Relaxed structures: CoNiSi4

One point defect at a time was put into CoNiSi4: Ni-on-Si antisite (next to 1 Co and 3 Ni); Si interstitial. The perfect cell has 36 atoms. Its lattice was held, and the atoms relaxed.

CoNiSi4 (P-1), relaxed in PBEsol:
{"group": "P-1", "cell": {"a": 3.769, "b": 6.531, "c": 6.535, "alpha": 99.69, "beta": 90.0, "gamma": 106.77}, "sites": [["Co", "2i", 0.1244, 0.2486, 0.3727], ["Ni", "2i", 0.3745, 0.7485, 0.1247], ["Si", "2i", 0.0624, 0.1247, 0.6829], ["Si", "2i", 0.1864, 0.3735, 0.0655], ["Si", "2i", 0.3119, 0.6236, 0.4419], ["Si", "2i", 0.4372, 0.8748, 0.81]]}

A neutral Ni-on-Si antisite (next to 1 Co and 3 Ni) in CoNiSi4 (P-1), 36-atom cell, relaxed in PBEsol:
36
Lattice="-1.1428 -3.7691 6.4347 5.1108 1.8846 6.4291 -6.2536 5.6537 0.0056" pbc="T T T"
Ni -1.68 1.815 0.839
Si -1.106 -0.024 2.027
Co -5.088 5.639 2.39
Si -2.854 1.879 2.841
Si 1.703 1.882 3.584
Si -4.54 3.772 3.602
Co -2.219 -0.009 3.96
Co -2.291 3.756 4.025
Si 0.02 -0.004 4.38
Si -0.038 3.742 4.372
Si -1.762 -1.825 5.239
Si -1.769 1.826 5.237
Si -1.748 5.651 5.196
Ni 0.565 -1.887 5.638
Ni 0.556 1.886 5.634
Ni -3.426 0.018 6.042
Si 2.835 1.877 6.014
Si -3.409 3.774 6.008
Si -5.063 1.811 6.825
Si 1.171 3.831 6.833
Si 1.114 0.002 6.859
Ni 3.392 -0.007 7.226
Ni -2.811 1.969 7.292
Si -0.548 -1.9 7.662
Si -0.536 1.908 7.685
Si -0.58 5.646 7.658
Si -2.314 0 8.398
Si -2.273 3.797 8.501
Co -0.019 0.002 8.836
Co 0 3.784 8.85
Si 2.245 0 9.26
Si -3.989 1.893 9.291
Si 0.605 1.885 10.098
Co 2.814 -1.863 10.477
Si -1.17 3.792 10.833
Ni -0.672 1.874 12.031

A neutral Si interstitial in CoNiSi4 (P-1), 36-atom cell, relaxed in PBEsol:
37
Lattice="-1.1428 -3.7691 6.4347 5.1108 1.8846 6.4291 -6.2536 5.6537 0.0056" pbc="T T T"
Ni -1.662 1.934 0.938
Si -1.131 0.046 2.097
Co 1.104 0.015 2.433
Si -2.846 1.927 2.897
Si 1.649 1.768 3.647
Si -4.527 3.82 3.623
Co -2.332 -0.044 4.125
Co -2.281 3.807 4.06
Si -0.028 -0.008 4.442
Si -0.095 3.781 4.505
Si -1.69 5.738 5.177
Si -1.747 1.897 5.254
Si -1.558 -1.862 5.381
Ni 0.508 1.849 5.712
Ni -5.604 3.803 5.709
Si -3.357 3.804 6.041
Si 2.831 1.952 6.071
Si -3.398 0.095 6.182
Si 1.15 3.822 6.837
Si 1.123 0.027 6.912
Si -5.119 1.926 6.921
Ni -2.795 5.722 7.147
Ni -2.831 1.953 7.326
Si -0.557 5.733 7.629
Si -0.524 -1.823 7.746
Si -0.567 1.907 7.722
Si -2.256 3.838 8.469
Si -2.227 0.061 8.554
Co -0.015 3.883 8.799
Co 0.063 0.04 8.996
Si 2.432 0.041 9.046
Si -4.002 1.933 9.319
Si 0.506 2.133 9.988
Co 2.818 -1.76 10.479
Si -1.145 3.868 10.836
Si 1.248 0.116 11.013
Ni -0.569 1.988 12.056
